Sc5In2GaN8 (Cm)

The starting structure is that of ScN (Fm-3m), with 1/4 of the Sc replaced by In and 1/8 of the Sc replaced by Ga in one ordered arrangement.

The geometry is from PBEsol (VASP, 520 eV cutoff) under symmetry constraints. Single-point runs followed with LAK (VASP). Values from the machine-learned potential PET-OMAD-S+D3(BJ) follow a separate relaxation.

Computing times, on virtual CPUs of a shared server
Method | k-points | Work | Runs | Total CPU time
PBEsol (VASP) | 7×4×7 | 5 cells of 16 atoms, relaxed | 41 | 5.1 h
LAK (VASP) | 7×4×7 | 5 cells of 16 atoms, fixed geometry | 11 | 5.2 h
PET-OMAD-S+D3(BJ) | n/a | 5 cells of 16 atoms, relaxed, some with phonons and elastic constants | 215 | 1.5 min
This crystal was computed as one of a series. A total includes any relaxation, mostly from another method's geometry, and further runs for band edges, spin states, other properties or references, whose cells and meshes can differ.

Band gap (eV): PBEsol gives 1.02, LAK gives 1.72
Formation energy (eV/atom): PBEsol gives −1.245, PET-OMAD-S+D3(BJ) gives −1.376
Volume per atom (Å³): PBEsol gives 11.35, PET-OMAD-S+D3(BJ) gives 11.03
Bulk modulus (GPa): PET-OMAD-S+D3(BJ) gives 206

In PBEsol the gap is direct; the valence edge is mainly N p; the conduction edge is mainly Sc d.

At 0 K, PET-OMAD-S+D3(BJ) finds no imaginary vibration in a supercell of 64 atoms.

The crystal is monoclinic (Cm). Its primitive cell in POSCAR format:
Sc5In2GaN8
1.0
0 3.1806 0
-0.5498 0 5.4729
10.4308 -1.5903 -0.0002
N Sc Ga In
8 5 1 2
Direct
0.9372 0.3163 0.8745
0.4396 0.8197 0.8792
0.3167 0.4474 0.6334
0.1855 0.0518 0.371
0.06 0.6918 0.1201
0.8154 0.9292 0.6309
0.6885 0.5734 0.377
0.5558 0.1706 0.1116
0.5001 0.4987 0.0003
0.3774 0.1262 0.7548
0.2507 0.7484 0.5014
0.8771 0.6286 0.7542
0.6225 0.8776 0.2449
0.9975 0.9967 0.995
0.1236 0.375 0.2473
0.7522 0.2486 0.5044